Relaxed structures: Mg2Rh

In Mg2Rh, one Mg atom in 18 (12-fold site) was replaced by Li, Ag or In. All runs used one cell of 27 atoms, in which the atoms and the lattice relaxed.

Mg2Rh (P-62m), relaxed in r2SCAN+SOC:
{"group": "P-62m", "cell": {"a": 7.456, "c": 3.137}, "sites": [["Mg", "3f", 0, 0.3872, 0], ["Mg", "3g", 0, 0.72, 0.5], ["Rh", "1a", 0, 0, 0], ["Rh", "2d", "1/3", "2/3", 0.5]]}

Mg2Rh (P-62m), relaxed in HSE06:
{"group": "P-62m", "cell": {"a": 7.419, "c": 3.171}, "sites": [["Mg", "3f", 0, 0.3897, 0], ["Mg", "3g", 0, 0.722, 0.5], ["Rh", "1a", 0, 0, 0], ["Rh", "2d", "1/3", "2/3", 0.5]]}

Li substituting for Mg (12-fold site) in Mg2Rh (P-62m), 1 in 18, relaxed in r2SCAN:
{"group": "Amm2", "cell": {"a": 9.354, "b": 12.879, "c": 7.441}, "sites": [["Li", "2b", 0.5, 0, 0.7127], ["Mg", "2a", 0, 0, 0.3898], ["Mg", "4c", 0.1685, 0, 0.722], ["Mg", "4c", 0.3361, 0, 0.392], ["Mg", "4d", 0, 0.1946, 0.8058], ["Mg", "4e", 0.5, 0.1423, 0.1438], ["Mg", "8f", 0.1699, 0.1384, 0.1401], ["Mg", "8f", 0.3361, 0.1891, 0.8054], ["Rh", "2a", 0, 0, 0.0004], ["Rh", "4c", 0.3424, 0, 0.998], ["Rh", "4e", 0.5, 0.1695, 0.4959], ["Rh", "8f", 0.172, 0.1671, 0.5001]]}

Li substituting for Mg (12-fold site) in Mg2Rh (P-62m), 1 in 18, relaxed in PBEsol:
{"group": "Amm2", "cell": {"a": 9.249, "b": 12.896, "c": 7.452}, "sites": [["Li", "2a", 0, 0, 0.7106], ["Mg", "2b", 0.5, 0, 0.3887], ["Mg", "4c", 0.1637, 0, 0.3904], ["Mg", "4c", 0.3305, 0, 0.7205], ["Mg", "4d", 0, 0.1435, 0.145], ["Mg", "4e", 0.5, 0.1938, 0.806], ["Mg", "8f", 0.1638, 0.1882, 0.8064], ["Mg", "8f", 0.3302, 0.139, 0.1406], ["Rh", "2b", 0.5, 0, 0.9997], ["Rh", "4c", 0.1565, 0, 0.9985], ["Rh", "4d", 0, 0.1693, 0.4964], ["Rh", "8f", 0.3276, 0.1672, 0.4999]]}

Li substituting for Mg (12-fold site) in Mg2Rh (P-62m), 1 in 18, relaxed in r2SCAN+SOC:
{"group": "Amm2", "cell": {"a": 9.353, "b": 12.878, "c": 7.441}, "sites": [["Li", "2a", 0, 0, 0.7125], ["Mg", "2b", 0.5, 0, 0.3896], ["Mg", "4c", 0.1638, 0, 0.3921], ["Mg", "4c", 0.3315, 0, 0.7221], ["Mg", "4d", 0, 0.1423, 0.1439], ["Mg", "4e", 0.5, 0.1945, 0.8058], ["Mg", "8f", 0.1639, 0.1891, 0.8054], ["Mg", "8f", 0.33, 0.1383, 0.14], ["Rh", "2b", 0.5, 0, 0.0004], ["Rh", "4c", 0.1574, 0, 0.9979], ["Rh", "4d", 0, 0.1695, 0.496], ["Rh", "8f", 0.3283, 0.1671, 0.5001]]}

Li substituting for Mg (12-fold site) in Mg2Rh (P-62m), 1 in 18, relaxed in HSE06:
{"group": "Amm2", "cell": {"a": 9.479, "b": 12.796, "c": 7.398}, "sites": [["Li", "2a", 0, 0, 0.7173], ["Mg", "2b", 0.5, 0, 0.3912], ["Mg", "4c", 0.1635, 0, 0.3969], ["Mg", "4c", 0.3329, 0, 0.7235], ["Mg", "4d", 0, 0.1395, 0.1413], ["Mg", "4e", 0.5, 0.1958, 0.8054], ["Mg", "8f", 0.1637, 0.1904, 0.8031], ["Mg", "8f", 0.3298, 0.1377, 0.1397], ["Rh", "2b", 0.5, 0, 0.0014], ["Rh", "4c", 0.1612, 0, 0.9972], ["Rh", "4d", 0, 0.1702, 0.4948], ["Rh", "8f", 0.3297, 0.1671, 0.5002]]}

Ag substituting for Mg (12-fold site) in Mg2Rh (P-62m), 1 in 18, relaxed in r2SCAN:
{"group": "Amm2", "cell": {"a": 9.312, "b": 12.954, "c": 7.472}, "sites": [["Ag", "2a", 0, 0, 0.7083], ["Mg", "2b", 0.5, 0, 0.3889], ["Mg", "4c", 0.165, 0, 0.3913], ["Mg", "4c", 0.3303, 0, 0.7213], ["Mg", "4d", 0, 0.1416, 0.1424], ["Mg", "4e", 0.5, 0.1918, 0.8069], ["Mg", "8f", 0.1635, 0.1882, 0.8034], ["Mg", "8f", 0.3316, 0.1404, 0.1423], ["Rh", "2b", 0.5, 0, 0.0014], ["Rh", "4c", 0.1648, 0, 0.0074], ["Rh", "4d", 0, 0.1733, 0.4903], ["Rh", "8f", 0.3334, 0.1678, 0.4998]]}

Ag substituting for Mg (12-fold site) in Mg2Rh (P-62m), 1 in 18, relaxed in PBEsol:
{"group": "Amm2", "cell": {"a": 9.206, "b": 12.965, "c": 7.482}, "sites": [["Ag", "2a", 0, 0, 0.7072], ["Mg", "2b", 0.5, 0, 0.3874], ["Mg", "4c", 0.1647, 0, 0.3903], ["Mg", "4c", 0.3292, 0, 0.7194], ["Mg", "4d", 0, 0.1426, 0.1436], ["Mg", "4e", 0.5, 0.1909, 0.8072], ["Mg", "8f", 0.1634, 0.1874, 0.8043], ["Mg", "8f", 0.3317, 0.141, 0.1428], ["Rh", "2b", 0.5, 0, 0.0003], ["Rh", "4c", 0.1638, 0, 0.0071], ["Rh", "4d", 0, 0.1727, 0.4914], ["Rh", "8f", 0.3339, 0.1679, 0.4995]]}

Ag substituting for Mg (12-fold site) in Mg2Rh (P-62m), 1 in 18, relaxed in r2SCAN+SOC:
{"group": "Amm2", "cell": {"a": 9.307, "b": 12.958, "c": 7.474}, "sites": [["Ag", "2a", 0, 0, 0.708], ["Mg", "2b", 0.5, 0, 0.3888], ["Mg", "4c", 0.165, 0, 0.3911], ["Mg", "4c", 0.3302, 0, 0.7213], ["Mg", "4d", 0, 0.1418, 0.1426], ["Mg", "4e", 0.5, 0.1918, 0.8069], ["Mg", "8f", 0.1635, 0.1882, 0.8035], ["Mg", "8f", 0.3316, 0.1403, 0.1423], ["Rh", "2b", 0.5, 0, 0.0012], ["Rh", "4c", 0.1643, 0, 0.0073], ["Rh", "4d", 0, 0.1732, 0.4904], ["Rh", "8f", 0.3335, 0.1678, 0.4998]]}

Ag substituting for Mg (12-fold site) in Mg2Rh (P-62m), 1 in 18, relaxed in HSE06:
{"group": "Amm2", "cell": {"a": 9.442, "b": 12.879, "c": 7.43}, "sites": [["Ag", "2a", 0, 0, 0.7116], ["Mg", "2b", 0.5, 0, 0.3914], ["Mg", "4c", 0.1649, 0, 0.3944], ["Mg", "4c", 0.3317, 0, 0.7239], ["Mg", "4d", 0, 0.1394, 0.1392], ["Mg", "4e", 0.5, 0.1932, 0.8064], ["Mg", "8f", 0.1631, 0.1893, 0.8009], ["Mg", "8f", 0.3318, 0.14, 0.1421], ["Rh", "2b", 0.5, 0, 0.0035], ["Rh", "4c", 0.1686, 0, 0.0084], ["Rh", "4d", 0, 0.174, 0.4881], ["Rh", "8f", 0.3331, 0.1676, 0.5002]]}

In substituting for Mg (12-fold site) in Mg2Rh (P-62m), 1 in 18, relaxed in r2SCAN:
{"group": "Amm2", "cell": {"a": 9.428, "b": 12.961, "c": 7.471}, "sites": [["In", "2a", 0, 0, 0.7184], ["Mg", "2b", 0.5, 0, 0.3862], ["Mg", "4c", 0.1684, 0, 0.3865], ["Mg", "4c", 0.3344, 0, 0.7194], ["Mg", "4d", 0, 0.1395, 0.1403], ["Mg", "4e", 0.5, 0.1929, 0.8067], ["Mg", "8f", 0.1676, 0.1946, 0.8062], ["Mg", "8f", 0.3343, 0.1408, 0.1405], ["Rh", "2b", 0.5, 0, 0.0005], ["Rh", "4c", 0.1706, 0, 0.0028], ["Rh", "4d", 0, 0.1679, 0.499], ["Rh", "8f", 0.3374, 0.167, 0.4996]]}

In substituting for Mg (12-fold site) in Mg2Rh (P-62m), 1 in 18, relaxed in PBEsol:
{"group": "Amm2", "cell": {"a": 9.328, "b": 12.971, "c": 7.476}, "sites": [["In", "2a", 0, 0, 0.7174], ["Mg", "2b", 0.5, 0, 0.3844], ["Mg", "4c", 0.1683, 0, 0.3854], ["Mg", "4c", 0.3343, 0, 0.7175], ["Mg", "4d", 0, 0.14, 0.1409], ["Mg", "4e", 0.5, 0.192, 0.8076], ["Mg", "8f", 0.1675, 0.1939, 0.8069], ["Mg", "8f", 0.3344, 0.1416, 0.1413], ["Rh", "2b", 0.5, 0, 0.0004], ["Rh", "4c", 0.1709, 0, 0.0025], ["Rh", "4d", 0, 0.1677, 0.4994], ["Rh", "8f", 0.3377, 0.167, 0.4996]]}

In substituting for Mg (12-fold site) in Mg2Rh (P-62m), 1 in 18, relaxed in r2SCAN+SOC:
{"group": "Amm2", "cell": {"a": 9.415, "b": 12.969, "c": 7.475}, "sites": [["In", "2a", 0, 0, 0.7183], ["Mg", "2b", 0.5, 0, 0.3855], ["Mg", "4c", 0.1684, 0, 0.3865], ["Mg", "4c", 0.3344, 0, 0.7191], ["Mg", "4d", 0, 0.1396, 0.1404], ["Mg", "4e", 0.5, 0.1925, 0.807], ["Mg", "8f", 0.1677, 0.1946, 0.8062], ["Mg", "8f", 0.3344, 0.1409, 0.1406], ["Rh", "2b", 0.5, 0, 0.0004], ["Rh", "4c", 0.1705, 0, 0.0029], ["Rh", "4d", 0, 0.1679, 0.4992], ["Rh", "8f", 0.3386, 0.167, 0.4996]]}

In substituting for Mg (12-fold site) in Mg2Rh (P-62m), 1 in 18, relaxed in HSE06:
{"group": "Amm2", "cell": {"a": 9.522, "b": 12.903, "c": 7.438}, "sites": [["In", "2a", 0, 0, 0.7197], ["Mg", "2b", 0.5, 0, 0.3893], ["Mg", "4c", 0.1683, 0, 0.3885], ["Mg", "4c", 0.3341, 0, 0.7219], ["Mg", "4d", 0, 0.139, 0.1392], ["Mg", "4e", 0.5, 0.1943, 0.8054], ["Mg", "8f", 0.1674, 0.1958, 0.8049], ["Mg", "8f", 0.3343, 0.1398, 0.1394], ["Rh", "2b", 0.5, 0, 0.0007], ["Rh", "4c", 0.1699, 0, 0.0034], ["Rh", "4d", 0, 0.1679, 0.4986], ["Rh", "8f", 0.3364, 0.167, 0.4997]]}
